Relaxed structures: HfWO4

In HfWO4, every Hf atom was replaced by Ti, V, Zr or Mo. Each began in the structure of HfWO4, and the atoms and the lattice relaxed within its symmetry.

VWO4 (Pc), spin-polarized, relaxed in PBE (VASP):
{"group": "Pc", "cell": {"a": 4.94, "b": 4.929, "c": 5.155, "beta": 102.23}, "sites": [["O", "2a", 0.069, 0.0777, 0.3498], ["O", "2a", 0.4379, 0.4936, 0.988], ["O", "2a", 0.5517, 0.0051, 0.0123], ["O", "2a", 0.9441, 0.4271, 0.6451], ["V", "2a", 0.7195, 0.3015, 0.3021], ["W", "2a", 0.2778, 0.2077, 0.7027]]}

MoWO4 (Pc), relaxed in PBE (VASP):
{"group": "Pc", "cell": {"a": 4.893, "b": 4.655, "c": 5.623, "beta": 104.85}, "sites": [["Mo", "2a", 0.7047, 0.3101, 0.2964], ["O", "2a", 0.0574, 0.035, 0.3837], ["O", "2a", 0.4219, 0.4993, 0.9796], ["O", "2a", 0.5699, 0.0011, 0.518], ["O", "2a", 0.9518, 0.4551, 0.6193], ["W", "2a", 0.2944, 0.1939, 0.7031]]}

MoWO4 (Pc), held on the lattice of HfWO4, relaxed in PBE (VASP):
{"group": "Pc", "cell": {"a": 5.063, "b": 5.07, "c": 5.331, "beta": 102.23}, "sites": [["Mo", "2a", 0.7204, 0.3009, 0.2999], ["O", "2a", 0.0676, 0.0703, 0.3608], ["O", "2a", 0.436, 0.4963, 0.9903], ["O", "2a", 0.5509, 0.0075, 0.0064], ["O", "2a", 0.9455, 0.4239, 0.6422], ["W", "2a", 0.2796, 0.2062, 0.7005]]}
